Crystal record: Pd3Te8 (R-3)

The starting structure is a calculated one, made by putting other elements into a structure from the Materials Project or the Crystallography Open Database and relaxing it with the learned potential PET-OMat.

How was it computed?
VASP relaxed the cell in r2SCAN, with PBE PAW potentials (Pd, Te), a 450 eV cutoff, Gaussian smearing of 0.1 eV. That geometry also served for the hybrid HSE06 (VASP). A copy was also relaxed with PBEsol (VASP) and the machine-learned potential MACE-MPA-0.

Computing times, on virtual CPUs of a shared Intel Xeon server
Method | k-points | One run
r2SCAN (VASP) | 5×5×5 | not given
r2SCAN (GPAW) | 5×5×5 | 2.8 min on 6 CPUs
PBEsol (VASP) | 5×5×5 | not given
SCAN (VASP) | 5×5×5 | not given
MS0 (VASP) | 5×5×5 | not given
HSE06 (VASP) | 6×6×6 | not given
MACE-MPA-0 | n/a | under 1 s on 1 CPU
One run is the wall time to compute the 11-atom cell from scratch, at fixed geometry with those k-points, plus any analysis of its bands, orbitals and charges, which differs between methods. HSE06 (VASP) takes its exact exchange from every second k-point along each axis.

HSE06 tends to make a metal's bands too wide and its moments too large, so a GGA is often nearer to measurement. The density of states is a broadened average over interpolated bands, and can be 20% or more from the value at the Fermi level itself.

Where are the atoms?
The crystal is trigonal (R-3). Its primitive cell in extended XYZ format, in Å:
11
Lattice="4.7483 2.7414 3.6021 -4.7483 2.7414 3.6021 0 -5.4828 3.6021" pbc="T T T"
Pd 0 -2.741 1.801
Pd 2.374 1.371 1.801
Pd -2.374 1.371 1.801
Te 0 0 1.42
Te 0 0 9.386
Te -1.171 1.995 6.507
Te 1.171 -1.995 4.3
Te -1.143 -2.012 6.507
Te 1.143 2.012 4.3
Te 2.313 0.016 6.507
Te -2.313 -0.016 4.3

What does the calculation predict?
Property | r2SCAN | HSE06 | PBEsol | MACE-MPA-0
Formation energy (eV/atom) | −0.241 | n/a | −0.281 | −0.288
Volume per atom (Å³) | 25.58 | n/a | 24.43 | 26.64
Bulk modulus (GPa) | n/a | n/a | n/a | 31
Density of states within 0.4 eV of E_F (states/eV per atom) | 0.51 | 0.43 | 0.50 | n/a

It has no band gap in r2SCAN, and the states at the Fermi level are mainly Te p and Pd d. It has none in HSE06 either.

What is known of its stability?
At 0 K, MACE-MPA-0 finds no imaginary vibration at the zone centre.